Relaxed structures: NaLi2LaP2

Films of NaLi2LaP2 were cut with (10-10) or (11-20) faces. Each has the bulk's composition, and bare surfaces. Indices refer to the conventional cell of the ordered crystal (P-3m1). The in-plane lattice was held at the bulk's, and all atoms relaxed.

NaLi2LaP2 (P-3m1), relaxed in LDA+SOC (our DFT code):
{"group": "P-3m1", "cell": {"a": 4.245, "c": 6.924}, "sites": [["La", "1b", 0, 0, 0.5], ["Li", "2d", "1/3", "2/3", 0.8457], ["Na", "1a", 0, 0, 0], ["P", "2d", "1/3", "2/3", 0.2484]]}

NaLi2LaP2 (P-3m1), relaxed in r2SCAN+SOC (our DFT code):
{"group": "P-3m1", "cell": {"a": 4.325, "c": 7.103}, "sites": [["La", "1b", 0, 0, 0.5], ["Li", "2d", "1/3", "2/3", 0.8454], ["Na", "1a", 0, 0, 0], ["P", "2d", "1/3", "2/3", 0.2479]]}

NaLi2LaP2 (P-3m1), relaxed in HISS (our DFT code):
{"group": "P-3m1", "cell": {"a": 4.309, "c": 7.105}, "sites": [["La", "1b", 0, 0, 0.5], ["Li", "2d", "1/3", "2/3", 0.8442], ["Na", "1a", 0, 0, 0], ["P", "2d", "1/3", "2/3", 0.2488]]}

The (10-10) surface of NaLi2LaP2 (P-3m1), 11.1 Å film, relaxed in HSE06 (our DFT code) (doubtful: two programs disagree under PBEsol):
18
Lattice="4.3091 0 0 0 7.0921 0 0 0 22.9073" pbc="T T F"
Li 0 6.46 6.462
P 0 1.721 6.739
Na 2.155 0.1 7.776
La 2.155 3.302 7.772
P 0 5.338 8.808
Li 0 1.039 9.077
Li 2.155 5.932 10.113
P 2.155 1.759 10.313
Na 0 0 11.454
La 0 3.546 11.454
P 2.155 5.333 12.594
Li 2.155 1.16 12.794
Li 0 6.053 13.83
P 0 1.754 14.099
La 2.155 3.79 15.136
Na 2.155 6.992 15.132
P 0 5.371 16.169
Li 0 0.632 16.445

The (10-10) surface of NaLi2LaP2 (P-3m1), 11.1 Å film, relaxed in PBEsol (GPAW) (doubtful: two programs disagree under PBEsol):
18
Lattice="4.3011 0 0 0 7.0263 0 0 0 22.9073" pbc="T T F"
Li 0 6.36 6.413
P 0 1.716 6.745
Na 2.151 0.092 7.759
La 2.151 3.286 7.791
P 0 5.262 8.819
Li 0 1.031 9.084
Li 2.151 5.875 10.119
P 2.151 1.755 10.309
Na 0 0 11.454
La 0 3.513 11.454
P 2.151 5.271 12.599
Li 2.151 1.151 12.789
Li 0 5.996 13.823
P 0 1.764 14.088
La 2.151 3.741 15.116
Na 2.151 6.934 15.148
P 0 5.31 16.163
Li 0 0.666 16.494

The (10-10) surface of NaLi2LaP2 (P-3m1), 11.1 Å film, relaxed in r2SCAN (our DFT code) (doubtful: two programs disagree under PBEsol):
18
Lattice="4.3249 0 0 0 7.1096 0 0 0 22.9073" pbc="T T F"
Li 0 6.477 6.433
P 0 1.73 6.73
Na 2.162 0.111 7.769
La 2.162 3.32 7.755
P 0 5.361 8.8
Li 0 1.041 9.07
Li 2.162 5.955 10.111
P 2.162 1.759 10.308
Na 0 0 11.454
La 0 3.555 11.454
P 2.162 5.351 12.599
Li 2.162 1.155 12.796
Li 0 6.069 13.837
P 0 1.748 14.107
Na 2.162 6.999 15.139
La 2.162 3.789 15.153
P 0 5.38 16.178
Li 0 0.633 16.475

The (10-10) surface of NaLi2LaP2 (P-3m1), 11.1 Å film, relaxed in LDA+SOC (our DFT code):
18
Lattice="4.2441 0 0 0 6.9339 0 0 0 22.9073" pbc="T T F"
Li 0 6.266 6.503
P 0 1.672 6.814
Na 2.122 0.089 7.81
La 2.122 3.248 7.836
P 0 5.209 8.866
Li 0 1.001 9.119
Li 2.122 5.823 10.142
P 2.122 1.709 10.321
Na 0 0 11.454
La 0 3.467 11.454
P 2.122 5.225 12.586
Li 2.122 1.111 12.765
Li 0 5.933 13.789
P 0 1.725 14.042
La 2.122 3.686 15.071
Na 2.122 6.845 15.097
P 0 5.262 16.093
Li 0 0.668 16.404

The (10-10) surface of NaLi2LaP2 (P-3m1), 11.1 Å film, relaxed in r2SCAN+SOC (our DFT code):
18
Lattice="4.3253 0 0 0 7.106 0 0 0 22.9073" pbc="T T F"
Li 0 6.473 6.431
P 0 1.729 6.729
Na 2.163 0.111 7.768
La 2.163 3.319 7.755
P 0 5.358 8.8
Li 0 1.039 9.069
Li 2.163 5.954 10.111
P 2.163 1.758 10.308
Na 0 0 11.454
La 0 3.553 11.454
P 2.163 5.348 12.599
Li 2.163 1.152 12.796
Li 0 6.067 13.838
P 0 1.748 14.107
Na 2.163 6.995 15.14
La 2.163 3.787 15.152
P 0 5.377 16.178
Li 0 0.633 16.476

The (10-10) surface of NaLi2LaP2 (P-3m1), 11.1 Å film, relaxed in HISS (our DFT code):
18
Lattice="4.3089 0 0 0 7.1056 0 0 0 22.9073" pbc="T T F"
Li 0 6.485 6.454
P 0 1.726 6.744
Na 2.154 0.104 7.776
La 2.154 3.307 7.771
P 0 5.35 8.801
Li 0 1.038 9.078
Li 2.154 5.943 10.109
P 2.154 1.763 10.318
Na 0 0 11.454
La 0 3.553 11.454
P 2.154 5.343 12.59
Li 2.154 1.163 12.798
Li 0 6.068 13.83
P 0 1.755 14.107
La 2.154 3.799 15.137
Na 2.154 7.002 15.131
P 0 5.38 16.164
Li 0 0.621 16.454

The (11-20) surface of NaLi2LaP2 (P-3m1), 10.7 Å film, relaxed in PBEsol (GPAW):
30
Lattice="7.0263 0 0 0 7.4498 0 0 0 21.58" pbc="T T F"
Na 0 3.725 6.273
Li 0.923 0.936 6.376
Li 6.103 6.513 6.376
P 5.311 1.421 6.559
P 1.715 6.029 6.559
La 3.513 3.725 6.746
La 3.513 0 8.524
P 1.764 2.464 8.596
Li 5.98 2.514 8.644
Li 1.046 4.936 8.644
P 5.262 4.986 8.596
Na 0 0 8.712
Li 1.168 1.21 10.79
P 5.247 1.261 10.79
Na 0 3.725 10.79
La 3.513 3.725 10.79
P 1.779 6.189 10.79
Li 5.858 6.239 10.79
Na 0 0 12.868
Li 5.98 2.514 12.936
Li 1.046 4.936 12.936
P 1.764 2.464 12.984
P 5.262 4.986 12.984
La 3.513 0 13.056
La 3.513 3.725 14.834
P 5.311 1.421 15.021
P 1.715 6.029 15.021
Li 0.923 0.936 15.204
Li 6.103 6.513 15.204
Na 0 3.725 15.307

The (11-20) surface of NaLi2LaP2 (P-3m1), 10.7 Å film, relaxed in LDA+SOC (our DFT code):
30
Lattice="6.9339 0 0 0 7.3511 0 0 0 21.58" pbc="T T F"
Na 0 3.676 6.35
Li 0.896 0.932 6.453
Li 6.038 6.419 6.453
P 5.262 1.394 6.628
P 1.672 5.957 6.628
La 3.467 3.676 6.777
La 3.467 0 8.56
P 1.724 2.436 8.625
P 5.21 4.915 8.625
Na 0 0 8.742
Li 5.912 2.482 8.677
Li 1.022 4.869 8.677
Li 1.122 1.198 10.79
P 5.202 1.241 10.79
Na 0 3.676 10.79
La 3.467 3.676 10.79
P 1.732 6.11 10.79
Li 5.812 6.153 10.79
Na 0 0 12.838
Li 5.912 2.482 12.903
Li 1.022 4.869 12.903
La 3.467 0 13.02
P 1.724 2.436 12.955
P 5.21 4.915 12.955
La 3.467 3.676 14.802
P 5.262 1.394 14.952
P 1.672 5.957 14.952
Li 0.896 0.932 15.127
Li 6.038 6.419 15.127
Na 0 3.676 15.23

The (11-20) surface of NaLi2LaP2 (P-3m1), 10.7 Å film, relaxed in r2SCAN+SOC (our DFT code):
30
Lattice="7.106 0 0 0 7.4916 0 0 0 21.58" pbc="T T F"
Li 0.906 0.929 6.35
Na 0 3.746 6.311
Li 6.2 6.563 6.35
P 5.397 1.426 6.535
P 1.709 6.065 6.535
La 3.553 3.746 6.72
La 3.553 0 8.495
P 1.77 2.48 8.581
Li 6.051 2.517 8.634
Li 1.055 4.975 8.634
P 5.336 5.011 8.581
Na 0 0 8.705
Li 1.164 1.214 10.79
P 5.337 1.27 10.79
Na 0 3.746 10.79
La 3.553 3.746 10.79
P 1.769 6.222 10.79
Li 5.942 6.278 10.79
Na 0 0 12.875
Li 6.051 2.517 12.946
Li 1.055 4.975 12.946
P 1.77 2.48 12.999
P 5.336 5.011 12.999
La 3.553 0 13.085
La 3.553 3.746 14.86
P 5.397 1.426 15.045
P 1.709 6.065 15.045
Li 0.906 0.929 15.23
Li 6.2 6.563 15.23
Na 0 3.746 15.269

The (11-20) surface of NaLi2LaP2 (P-3m1), 10.7 Å film, relaxed in HISS (our DFT code):
30
Lattice="7.1056 0 0 0 7.4632 0 0 0 21.58" pbc="T T F"
Na 0 3.732 6.306
Li 0.899 0.915 6.359
Li 6.206 6.548 6.359
P 5.397 1.425 6.541
P 1.708 6.039 6.541
La 3.553 3.732 6.745
La 3.553 0 8.5
P 1.777 2.468 8.59
Li 6.047 2.507 8.637
Li 1.058 4.956 8.637
P 5.329 4.995 8.59
Na 0 0 8.714
Li 1.173 1.204 10.79
P 5.33 1.265 10.79
Na 0 3.732 10.79
La 3.553 3.732 10.79
P 1.775 6.198 10.79
Li 5.932 6.259 10.79
Na 0 0 12.866
Li 6.047 2.507 12.943
Li 1.058 4.956 12.943
P 1.777 2.468 12.99
P 5.329 4.995 12.99
La 3.553 0 13.08
La 3.553 3.732 14.835
P 5.397 1.425 15.039
P 1.708 6.039 15.039
Li 0.899 0.915 15.221
Li 6.206 6.548 15.221
Na 0 3.732 15.274
